Relaxed structures: RbKAuAs

In RbKAuAs, every As atom was replaced by P, Sb or Bi. Each began in the structure of RbKAuAs, and the atoms and the lattice relaxed within its symmetry.

RbKAuAs (P21/m), relaxed in rev-vdW-DF2 (VASP):
{"group": "P2_1/m", "cell": {"a": 6.221, "b": 6.333, "c": 6.517, "beta": 106.27}, "sites": [["As", "2e", 0.2429, 0.75, 0.2693], ["Au", "2a", 0, 0, 0], ["K", "2e", 0.1812, 0.25, 0.504], ["Rb", "2e", 0.4654, 0.75, 0.8311]]}

RbKAuAs (P21/m), relaxed in BEEF-vdW (VASP):
{"group": "P2_1/m", "cell": {"a": 6.372, "b": 6.662, "c": 6.637, "beta": 107.03}, "sites": [["As", "2e", 0.2358, 0.75, 0.2634], ["Au", "2a", 0, 0, 0], ["K", "2e", 0.1808, 0.25, 0.5055], ["Rb", "2e", 0.4652, 0.75, 0.8322]]}

RbKAuAs (P21/m), relaxed in LDA (SIESTA):
{"group": "P2_1/m", "cell": {"a": 6.091, "b": 6.059, "c": 6.377, "beta": 105.44}, "sites": [["As", "2e", 0.2502, 0.75, 0.2765], ["Au", "2a", 0, 0, 0], ["K", "2e", 0.1818, 0.25, 0.508], ["Rb", "2e", 0.464, 0.75, 0.8287]]}

RbKAuP (P21/m), relaxed in rev-vdW-DF2 (VASP):
{"group": "P2_1/m", "cell": {"a": 6.139, "b": 6.254, "c": 6.337, "beta": 106.47}, "sites": [["Au", "2a", 0, 0, 0], ["K", "2e", 0.1857, 0.25, 0.5143], ["P", "2e", 0.2346, 0.75, 0.2581], ["Rb", "2e", 0.4632, 0.75, 0.8229]]}

RbKAuP (P21/m), relaxed in BEEF-vdW (VASP):
{"group": "P2_1/m", "cell": {"a": 6.275, "b": 6.565, "c": 6.431, "beta": 107.2}, "sites": [["Au", "2a", 0, 0, 0], ["K", "2e", 0.1851, 0.25, 0.5183], ["P", "2e", 0.2278, 0.75, 0.2506], ["Rb", "2e", 0.4622, 0.75, 0.8219]]}

RbKAuP (P21/m), relaxed in LDA (SIESTA):
{"group": "P2_1/m", "cell": {"a": 5.996, "b": 6.039, "c": 6.231, "beta": 106.14}, "sites": [["Au", "2a", 0, 0, 0], ["K", "2e", 0.1869, 0.25, 0.5135], ["P", "2e", 0.2386, 0.75, 0.2647], ["Rb", "2e", 0.4611, 0.75, 0.8229]]}

RbKAuSb (P21/m), relaxed in PBEsol (our DFT code):
{"group": "P2_1/m", "cell": {"a": 6.389, "b": 6.556, "c": 6.906, "beta": 107.45}, "sites": [["Au", "2a", 0, 0, 0], ["K", "2e", 0.1727, 0.25, 0.4799], ["Rb", "2e", 0.4736, 0.75, 0.8448], ["Sb", "2e", 0.2459, 0.75, 0.2766]]}

RbKAuSb (P21/m), relaxed in rev-vdW-DF2 (VASP):
{"group": "P2_1/m", "cell": {"a": 6.38, "b": 6.647, "c": 6.932, "beta": 107.38}, "sites": [["Au", "2a", 0, 0, 0], ["K", "2e", 0.1716, 0.25, 0.4779], ["Rb", "2e", 0.4728, 0.75, 0.8474], ["Sb", "2e", 0.247, 0.75, 0.2797]]}

RbKAuSb (P21/m), relaxed in BEEF-vdW (VASP):
{"group": "P2_1/m", "cell": {"a": 6.542, "b": 6.982, "c": 7.067, "beta": 108.09}, "sites": [["Au", "2a", 0, 0, 0], ["K", "2e", 0.1734, 0.25, 0.479], ["Rb", "2e", 0.4737, 0.75, 0.8499], ["Sb", "2e", 0.2386, 0.75, 0.2752]]}

RbKAuSb (P21/m), relaxed in LDA (SIESTA):
{"group": "P2_1/m", "cell": {"a": 6.268, "b": 6.309, "c": 6.762, "beta": 105.99}, "sites": [["Au", "2a", 0, 0, 0], ["K", "2e", 0.1718, 0.25, 0.4884], ["Rb", "2e", 0.47, 0.75, 0.8428], ["Sb", "2e", 0.2574, 0.75, 0.2858]]}

RbKAuBi (P21/m), relaxed in PBEsol (our DFT code):
{"group": "P2_1/m", "cell": {"a": 6.469, "b": 6.713, "c": 7.007, "beta": 108.3}, "sites": [["Au", "2a", 0, 0, 0], ["Bi", "2e", 0.2544, 0.75, 0.2856], ["K", "2e", 0.161, 0.25, 0.4676], ["Rb", "2e", 0.4847, 0.75, 0.8565]]}

RbKAuBi (P21/m), relaxed in rev-vdW-DF2 (VASP):
{"group": "P2_1/m", "cell": {"a": 6.451, "b": 6.802, "c": 7.037, "beta": 108.07}, "sites": [["Au", "2a", 0, 0, 0], ["Bi", "2e", 0.2556, 0.75, 0.2888], ["K", "2e", 0.1604, 0.25, 0.4657], ["Rb", "2e", 0.4825, 0.75, 0.8588]]}

RbKAuBi (P21/m), relaxed in BEEF-vdW (VASP):
{"group": "P2_1/m", "cell": {"a": 6.636, "b": 7.194, "c": 7.196, "beta": 108.93}, "sites": [["Au", "2a", 0, 0, 0], ["Bi", "2e", 0.2468, 0.75, 0.2848], ["K", "2e", 0.1613, 0.25, 0.4648], ["Rb", "2e", 0.486, 0.75, 0.864]]}

RbKAuBi (P21/m), relaxed in LDA (SIESTA):
{"group": "P2_1/m", "cell": {"a": 6.341, "b": 6.409, "c": 6.869, "beta": 106.54}, "sites": [["Au", "2a", 0, 0, 0], ["Bi", "2e", 0.2678, 0.75, 0.2951], ["K", "2e", 0.1605, 0.25, 0.4781], ["Rb", "2e", 0.4765, 0.75, 0.8523]]}

RbKAuSb (P21/m), held on the lattice of RbKAuAs, relaxed in r2SCAN (our DFT code):
{"group": "P2_1/m", "cell": {"a": 6.231, "b": 6.374, "c": 6.566, "beta": 106.61}, "sites": [["Au", "2a", 0, 0, 0], ["K", "2e", 0.1698, 0.25, 0.487], ["Rb", "2e", 0.478, 0.75, 0.8462], ["Sb", "2e", 0.2591, 0.75, 0.2875]]}

RbKAuSb (P21/m), held on the lattice of RbKAuAs, relaxed in PBEsol (our DFT code):
{"group": "P2_1/m", "cell": {"a": 6.214, "b": 6.256, "c": 6.497, "beta": 106.43}, "sites": [["Au", "2a", 0, 0, 0], ["K", "2e", 0.1682, 0.25, 0.4929], ["Rb", "2e", 0.4777, 0.75, 0.8445], ["Sb", "2e", 0.2643, 0.75, 0.2885]]}

RbKAuSb (P21/m), held on the lattice of RbKAuAs, relaxed in rev-vdW-DF2 (VASP):
{"group": "P2_1/m", "cell": {"a": 6.221, "b": 6.332, "c": 6.517, "beta": 106.26}, "sites": [["Au", "2a", 0, 0, 0], ["K", "2e", 0.1671, 0.25, 0.4912], ["Rb", "2e", 0.478, 0.75, 0.8466], ["Sb", "2e", 0.2654, 0.75, 0.2909]]}

RbKAuSb (P21/m), held on the lattice of RbKAuAs, relaxed in BEEF-vdW (VASP):
{"group": "P2_1/m", "cell": {"a": 6.372, "b": 6.663, "c": 6.637, "beta": 107.01}, "sites": [["Au", "2a", 0, 0, 0], ["K", "2e", 0.1679, 0.25, 0.491], ["Rb", "2e", 0.4799, 0.75, 0.8475], ["Sb", "2e", 0.2583, 0.75, 0.2853]]}

RbKAuSb (P21/m), held on the lattice of RbKAuAs, relaxed in LDA (SIESTA):
{"group": "P2_1/m", "cell": {"a": 6.093, "b": 6.058, "c": 6.376, "beta": 105.42}, "sites": [["Au", "2a", 0, 0, 0], ["K", "2e", 0.1665, 0.25, 0.4969], ["Rb", "2e", 0.4759, 0.75, 0.8463], ["Sb", "2e", 0.2733, 0.75, 0.298]]}
